Relaxed structures: HfTiS2Se2

One point defect at a time was put into HfTiS2Se2: S vacancy (next to 2 Hf and 1 Ti); Se-on-S antisite (next to 2 Hf and 1 Ti). The perfect cell has 24 atoms. Its lattice was held, and the atoms relaxed.

HfTiS2Se2 (Pm), relaxed in r2SCAN+D3(BJ) (VASP):
{"group": "Pm", "cell": {"a": 5.948, "b": 3.584, "c": 6.204, "beta": 90.06}, "sites": [["Hf", "1a", 0.0173, 0, 0.0001], ["S", "1a", 0.2369, 0, 0.3447], ["S", "1b", 0.2459, 0.5, 0.823], ["Se", "1a", 0.7475, 0, 0.6592], ["Se", "1b", 0.7432, 0.5, 0.1743], ["Ti", "1b", 0.0092, 0.5, 0.4988]]}

A neutral S vacancy (next to 2 Hf and 1 Ti) in HfTiS2Se2 (Pm), 24-atom cell, relaxed in r2SCAN+D3(BJ) (VASP):
23
Lattice="-5.9447 0 -6.2006 5.9512 0 -6.2069 5.9479 -7.1688 -0.0032" pbc="T T T"
Se 4.343 -5.377 -11.5
S 7.364 -7.093 -10.275
S 1.424 -3.555 -10.3
Ti 5.844 -5.377 -9.645
Ti 0.093 -1.711 -9.231
Se 4.541 -7.086 -8.285
Se 4.541 -3.668 -8.285
S 1.565 -5.377 -7.339
S 1.504 -1.718 -7.243
Hf 0.172 -7.144 -6.295
Hf 0.172 -3.609 -6.295
Hf 5.871 -3.369 -6.018
Hf -0.077 -0.215 -6.015
Se 4.456 -5.377 -5.164
Se -1.591 -1.907 -5.07
Se 4.357 -1.678 -5.074
S 1.413 -3.66 -4.068
S 1.42 -0.029 -4.097
Ti 6.035 -5.377 -3.117
Ti 0.09 -1.874 -3.027
Se 4.471 -3.584 -2.117
Se -1.477 -0.001 -2.114
S 1.5 -1.867 -1.039

A neutral S vacancy (next to 2 Hf and 1 Ti) in HfTiS2Se2 (Pm), 24-atom cell, relaxed in PBE+D3(BJ) (VASP):
23
Lattice="-5.8205 0 -6.1334 5.8277 0 -6.1405 5.8241 -7.089 -0.0036" pbc="T T T"
Se 4.191 -5.317 -11.372
S 7.269 -7.009 -10.152
S 1.452 -3.515 -10.177
Ti 5.718 -5.317 -9.534
Ti 0.096 -1.682 -9.137
Se 4.375 -7.016 -8.207
Se 4.375 -3.618 -8.207
S 1.592 -5.317 -7.268
S 1.536 -1.694 -7.177
Hf 0.176 -7.07 -6.225
Hf 0.176 -3.563 -6.225
Hf 5.77 -3.355 -5.963
Hf -0.054 -0.19 -5.959
Se 4.293 -5.317 -5.098
Se -1.603 -1.871 -5.017
Se 4.221 -1.673 -5.021
S 1.442 -3.624 -4.011
S 1.449 -0.03 -4.04
Ti 5.917 -5.317 -3.076
Ti 0.093 -1.863 -3
Se 4.32 -3.544 -2.095
Se -1.504 0 -2.092
S 1.532 -1.85 -1.04

A neutral Se-on-S antisite (next to 2 Hf and 1 Ti) in HfTiS2Se2 (Pm), 24-atom cell, relaxed in r2SCAN+D3(BJ) (VASP):
24
Lattice="-5.9447 0 -6.2006 5.9512 0 -6.2069 5.9479 -7.1688 -0.0032" pbc="T T T"
Se 4.423 -5.377 -11.333
S 1.407 -3.583 -10.267
S 1.412 -0.006 -10.279
Ti 6.001 -5.377 -9.33
Ti 0.065 -1.792 -9.312
Se 4.452 -7.161 -8.319
Se 4.452 -3.592 -8.319
S 1.461 -5.377 -7.308
Se 7.571 -5.377 -7.3
S 1.459 -1.795 -7.301
Hf 0.101 -7.166 -6.207
Hf 0.101 -3.588 -6.207
Hf 6.024 -3.562 -6.192
Hf 0.076 -0.022 -6.189
Se 4.414 -5.377 -5.126
Se -1.538 -1.807 -5.115
Se 4.41 -1.777 -5.118
S 1.409 -3.579 -4.075
S 1.403 -0.002 -4.063
Ti 5.995 -5.377 -3.111
Ti 0.062 -1.793 -3.109
Se 4.446 -3.577 -2.123
Se -1.502 -0.007 -2.12
S 1.455 -1.789 -1.097

A neutral Se-on-S antisite (next to 2 Hf and 1 Ti) in HfTiS2Se2 (Pm), 24-atom cell, relaxed in PBE+D3(BJ) (VASP):
24
Lattice="-5.8205 0 -6.1334 5.8277 0 -6.1405 5.8241 -7.089 -0.0036" pbc="T T T"
Se 4.27 -5.317 -11.208
S 1.432 -3.543 -10.155
S 1.439 -0.004 -10.162
Ti 5.885 -5.317 -9.227
Ti 0.074 -1.77 -9.21
Se 4.297 -7.082 -8.236
Se 4.297 -3.552 -8.236
S 1.493 -5.317 -7.235
Se 7.475 -5.317 -7.226
S 1.488 -1.772 -7.228
Hf 0.104 -7.086 -6.14
Hf 0.104 -3.547 -6.14
Hf 5.895 -3.522 -6.125
Hf 0.071 -0.022 -6.122
Se 4.255 -5.317 -5.065
Se -1.571 -1.79 -5.057
Se 4.254 -1.755 -5.06
S 1.435 -3.54 -4.025
S 1.428 -0.002 -4.018
Ti 5.882 -5.317 -3.076
Ti 0.071 -1.774 -3.073
Se 4.296 -3.536 -2.105
Se -1.528 -0.008 -2.101
S 1.484 -1.773 -1.091
